Relaxed structures: Cd4S3Se

A uniaxial stress strained Cd4S3Se along [100]. Positive strain is tensile. The atoms and the rest of the lattice relaxed, so that the only stress is the imposed one.

Cd4S3Se (I4/mmm), relaxed in r2SCAN-L (VASP):
{"group": "I4/mmm", "cell": {"a": 5.532, "c": 11.047}, "sites": [["Cd", "4c", 0, 0.5, 0], ["Cd", "4e", 0, 0, 0.2433], ["S", "2a", 0, 0, 0], ["S", "4d", 0, 0.5, 0.25], ["Se", "2b", 0, 0, 0.5]]}

Cd4S3Se (I4/mmm), relaxed in HISS (our DFT code):
{"group": "I4/mmm", "cell": {"a": 5.497, "c": 10.976}, "sites": [["Cd", "4c", 0, 0.5, 0], ["Cd", "4e", 0, 0, 0.2432], ["S", "2a", 0, 0, 0], ["S", "4d", 0, 0.5, 0.25], ["Se", "2b", 0, 0, 0.5]]}

Cd4S3Se (I4/mmm), -2% uniaxial strain along [100], relaxed in r2SCAN (our DFT code):
{"group": "Immm", "cell": {"a": 5.407, "b": 5.55, "c": 11.083}, "sites": [["Cd", "2a", 0, 0, 0], ["Cd", "2c", 0, 0, 0.5], ["Cd", "4j", 0, 0.5, 0.2567], ["S", "2b", 0, 0.5, 0.5], ["S", "4i", 0, 0, 0.2499], ["Se", "2d", 0, 0.5, 0]]}

Cd4S3Se (I4/mmm), -2% uniaxial strain along [100], relaxed in PBEsol (our DFT code):
{"group": "Immm", "cell": {"a": 5.351, "b": 5.491, "c": 10.969}, "sites": [["Cd", "2a", 0, 0, 0], ["Cd", "2c", 0, 0, 0.5], ["Cd", "4j", 0, 0.5, 0.2568], ["S", "2b", 0, 0.5, 0.5], ["S", "4i", 0, 0, 0.25], ["Se", "2d", 0, 0.5, 0]]}

Cd4S3Se (I4/mmm), -2% uniaxial strain along [100], relaxed in r2SCAN-L (VASP):
{"group": "Immm", "cell": {"a": 5.422, "b": 5.566, "c": 11.116}, "sites": [["Cd", "2a", 0, 0, 0], ["Cd", "2c", 0, 0, 0.5], ["Cd", "4j", 0, 0.5, 0.2568], ["S", "2b", 0, 0.5, 0.5], ["S", "4i", 0, 0, 0.2499], ["Se", "2d", 0, 0.5, 0]]}

Cd4S3Se (I4/mmm), -2% uniaxial strain along [100], relaxed in HSE06 (our DFT code):
{"group": "Immm", "cell": {"a": 5.407, "b": 5.551, "c": 11.084}, "sites": [["Cd", "2a", 0, 0, 0], ["Cd", "2c", 0, 0, 0.5], ["Cd", "4j", 0, 0.5, 0.2569], ["S", "2b", 0, 0.5, 0.5], ["S", "4i", 0, 0, 0.2499], ["Se", "2d", 0, 0.5, 0]]}

Cd4S3Se (I4/mmm), -2% uniaxial strain along [100], relaxed in HISS (our DFT code):
{"group": "Immm", "cell": {"a": 5.387, "b": 5.531, "c": 11.047}, "sites": [["Cd", "2a", 0, 0, 0], ["Cd", "2c", 0, 0, 0.5], ["Cd", "4j", 0, 0.5, 0.2569], ["S", "2b", 0, 0.5, 0.5], ["S", "4i", 0, 0, 0.2499], ["Se", "2d", 0, 0.5, 0]]}

Cd4S3Se (I4/mmm), -1% uniaxial strain along [100], relaxed in r2SCAN (our DFT code):
{"group": "Immm", "cell": {"a": 5.462, "b": 5.533, "c": 11.048}, "sites": [["Cd", "2a", 0, 0, 0], ["Cd", "2c", 0, 0, 0.5], ["Cd", "4j", 0, 0.5, 0.2566], ["S", "2b", 0, 0.5, 0.5], ["S", "4i", 0, 0, 0.25], ["Se", "2d", 0, 0.5, 0]]}

Cd4S3Se (I4/mmm), -1% uniaxial strain along [100], relaxed in PBEsol (our DFT code):
{"group": "Immm", "cell": {"a": 5.405, "b": 5.475, "c": 10.936}, "sites": [["Cd", "2a", 0, 0, 0], ["Cd", "2c", 0, 0, 0.5], ["Cd", "4j", 0, 0.5, 0.2567], ["S", "2b", 0, 0.5, 0.5], ["S", "4i", 0, 0, 0.25], ["Se", "2d", 0, 0.5, 0]]}

Cd4S3Se (I4/mmm), -1% uniaxial strain along [100], relaxed in r2SCAN-L (VASP):
{"group": "Immm", "cell": {"a": 5.477, "b": 5.551, "c": 11.086}, "sites": [["Cd", "2a", 0, 0, 0], ["Cd", "2c", 0, 0, 0.5], ["Cd", "4j", 0, 0.5, 0.2568], ["S", "2b", 0, 0.5, 0.5], ["S", "4i", 0, 0, 0.25], ["Se", "2d", 0, 0.5, 0]]}

Cd4S3Se (I4/mmm), -1% uniaxial strain along [100], relaxed in HSE06 (our DFT code):
{"group": "Immm", "cell": {"a": 5.462, "b": 5.534, "c": 11.048}, "sites": [["Cd", "2a", 0, 0, 0], ["Cd", "2c", 0, 0, 0.5], ["Cd", "4j", 0, 0.5, 0.2568], ["S", "2b", 0, 0.5, 0.5], ["S", "4i", 0, 0, 0.25], ["Se", "2d", 0, 0.5, 0]]}

Cd4S3Se (I4/mmm), -1% uniaxial strain along [100], relaxed in HISS (our DFT code):
{"group": "Immm", "cell": {"a": 5.442, "b": 5.513, "c": 11.01}, "sites": [["Cd", "2a", 0, 0, 0], ["Cd", "2c", 0, 0, 0.5], ["Cd", "4j", 0, 0.5, 0.2568], ["S", "2b", 0, 0.5, 0.5], ["S", "4i", 0, 0, 0.25], ["Se", "2d", 0, 0.5, 0]]}

Cd4S3Se (I4/mmm), +1% uniaxial strain along [100], relaxed in r2SCAN (our DFT code):
{"group": "Immm", "cell": {"a": 5.502, "b": 5.572, "c": 10.985}, "sites": [["Cd", "2a", 0, 0, 0], ["Cd", "2c", 0, 0, 0.5], ["Cd", "4j", 0, 0.5, 0.2565], ["S", "2b", 0, 0.5, 0.5], ["S", "4i", 0, 0, 0.25], ["Se", "2d", 0, 0.5, 0]]}

Cd4S3Se (I4/mmm), +1% uniaxial strain along [100], relaxed in PBEsol (our DFT code):
{"group": "Immm", "cell": {"a": 5.446, "b": 5.515, "c": 10.875}, "sites": [["Cd", "2a", 0, 0, 0], ["Cd", "2c", 0, 0, 0.5], ["Cd", "4j", 0, 0.5, 0.2566], ["S", "2b", 0, 0.5, 0.5], ["S", "4i", 0, 0, 0.25], ["Se", "2d", 0, 0.5, 0]]}

Cd4S3Se (I4/mmm), +1% uniaxial strain along [100], relaxed in r2SCAN-L (VASP):
{"group": "Immm", "cell": {"a": 5.518, "b": 5.588, "c": 11.017}, "sites": [["Cd", "2a", 0, 0, 0], ["Cd", "2c", 0, 0, 0.5], ["Cd", "4j", 0, 0.5, 0.2566], ["S", "2b", 0, 0.5, 0.5], ["S", "4i", 0, 0, 0.25], ["Se", "2d", 0, 0.5, 0]]}

Cd4S3Se (I4/mmm), +1% uniaxial strain along [100], relaxed in HSE06 (our DFT code):
{"group": "Immm", "cell": {"a": 5.502, "b": 5.573, "c": 10.984}, "sites": [["Cd", "2a", 0, 0, 0], ["Cd", "2c", 0, 0, 0.5], ["Cd", "4j", 0, 0.5, 0.2567], ["S", "2b", 0, 0.5, 0.5], ["S", "4i", 0, 0, 0.25], ["Se", "2d", 0, 0.5, 0]]}

Cd4S3Se (I4/mmm), +1% uniaxial strain along [100], relaxed in HISS (our DFT code):
{"group": "Immm", "cell": {"a": 5.481, "b": 5.552, "c": 10.944}, "sites": [["Cd", "2a", 0, 0, 0], ["Cd", "2c", 0, 0, 0.5], ["Cd", "4j", 0, 0.5, 0.2567], ["S", "2b", 0, 0.5, 0.5], ["S", "4i", 0, 0, 0.2499], ["Se", "2d", 0, 0.5, 0]]}

Cd4S3Se (I4/mmm), +2% uniaxial strain along [100], relaxed in r2SCAN (our DFT code):
{"group": "Immm", "cell": {"a": 5.488, "b": 5.628, "c": 10.957}, "sites": [["Cd", "2a", 0, 0, 0], ["Cd", "2c", 0, 0, 0.5], ["Cd", "4j", 0, 0.5, 0.2565], ["S", "2b", 0, 0.5, 0.5], ["S", "4i", 0, 0, 0.2499], ["Se", "2d", 0, 0.5, 0]]}

Cd4S3Se (I4/mmm), +2% uniaxial strain along [100], relaxed in PBEsol (our DFT code):
{"group": "Immm", "cell": {"a": 5.432, "b": 5.569, "c": 10.848}, "sites": [["Cd", "2a", 0, 0, 0], ["Cd", "2c", 0, 0, 0.5], ["Cd", "4j", 0, 0.5, 0.2566], ["S", "2b", 0, 0.5, 0.5], ["S", "4i", 0, 0, 0.25], ["Se", "2d", 0, 0.5, 0]]}

Cd4S3Se (I4/mmm), +2% uniaxial strain along [100], relaxed in r2SCAN-L (VASP):
{"group": "Immm", "cell": {"a": 5.504, "b": 5.643, "c": 10.989}, "sites": [["Cd", "2a", 0, 0, 0], ["Cd", "2c", 0, 0, 0.5], ["Cd", "4j", 0, 0.5, 0.2566], ["S", "2b", 0, 0.5, 0.5], ["S", "4i", 0, 0, 0.2499], ["Se", "2d", 0, 0.5, 0]]}

Cd4S3Se (I4/mmm), +2% uniaxial strain along [100], relaxed in HSE06 (our DFT code):
{"group": "Immm", "cell": {"a": 5.488, "b": 5.628, "c": 10.955}, "sites": [["Cd", "2a", 0, 0, 0], ["Cd", "2c", 0, 0, 0.5], ["Cd", "4j", 0, 0.5, 0.2566], ["S", "2b", 0, 0.5, 0.5], ["S", "4i", 0, 0, 0.2499], ["Se", "2d", 0, 0.5, 0]]}

Cd4S3Se (I4/mmm), +2% uniaxial strain along [100], relaxed in HISS (our DFT code):
{"group": "Immm", "cell": {"a": 5.467, "b": 5.607, "c": 10.915}, "sites": [["Cd", "2a", 0, 0, 0], ["Cd", "2c", 0, 0, 0.5], ["Cd", "4j", 0, 0.5, 0.2567], ["S", "2b", 0, 0.5, 0.5], ["S", "4i", 0, 0, 0.2499], ["Se", "2d", 0, 0.5, 0]]}

Cd4S3Se (I4/mmm), +2% uniaxial strain along [100], other dimensions held, relaxed in r2SCAN (our DFT code):
{"group": "Immm", "cell": {"a": 5.517, "b": 5.628, "c": 11.016}, "sites": [["Cd", "2a", 0, 0, 0], ["Cd", "2c", 0, 0, 0.5], ["Cd", "4j", 0, 0.5, 0.2566], ["S", "2b", 0, 0.5, 0.5], ["S", "4i", 0, 0, 0.2499], ["Se", "2d", 0, 0.5, 0]]}

Cd4S3Se (I4/mmm), +2% uniaxial strain along [100], other dimensions held, relaxed in PBEsol (our DFT code):
{"group": "Immm", "cell": {"a": 5.46, "b": 5.569, "c": 10.905}, "sites": [["Cd", "2a", 0, 0, 0], ["Cd", "2c", 0, 0, 0.5], ["Cd", "4j", 0, 0.5, 0.2567], ["S", "2b", 0, 0.5, 0.5], ["S", "4i", 0, 0, 0.25], ["Se", "2d", 0, 0.5, 0]]}

Cd4S3Se (I4/mmm), +2% uniaxial strain along [100], other dimensions held, relaxed in r2SCAN-L (VASP):
{"group": "Immm", "cell": {"a": 5.532, "b": 5.643, "c": 11.047}, "sites": [["Cd", "2a", 0, 0, 0], ["Cd", "2c", 0, 0, 0.5], ["Cd", "4j", 0, 0.5, 0.2567], ["S", "2b", 0, 0.5, 0.5], ["S", "4i", 0, 0, 0.2499], ["Se", "2d", 0, 0.5, 0]]}

Cd4S3Se (I4/mmm), +2% uniaxial strain along [100], other dimensions held, relaxed in HSE06 (our DFT code):
{"group": "Immm", "cell": {"a": 5.517, "b": 5.628, "c": 11.015}, "sites": [["Cd", "2a", 0, 0, 0], ["Cd", "2c", 0, 0, 0.5], ["Cd", "4j", 0, 0.5, 0.2567], ["S", "2b", 0, 0.5, 0.5], ["S", "4i", 0, 0, 0.2499], ["Se", "2d", 0, 0.5, 0]]}

Cd4S3Se (I4/mmm), +2% uniaxial strain along [100], other dimensions held, relaxed in HISS (our DFT code):
{"group": "Immm", "cell": {"a": 5.497, "b": 5.607, "c": 10.976}, "sites": [["Cd", "2a", 0, 0, 0], ["Cd", "2c", 0, 0, 0.5], ["Cd", "4j", 0, 0.5, 0.2568], ["S", "2b", 0, 0.5, 0.5], ["S", "4i", 0, 0, 0.2499], ["Se", "2d", 0, 0.5, 0]]}
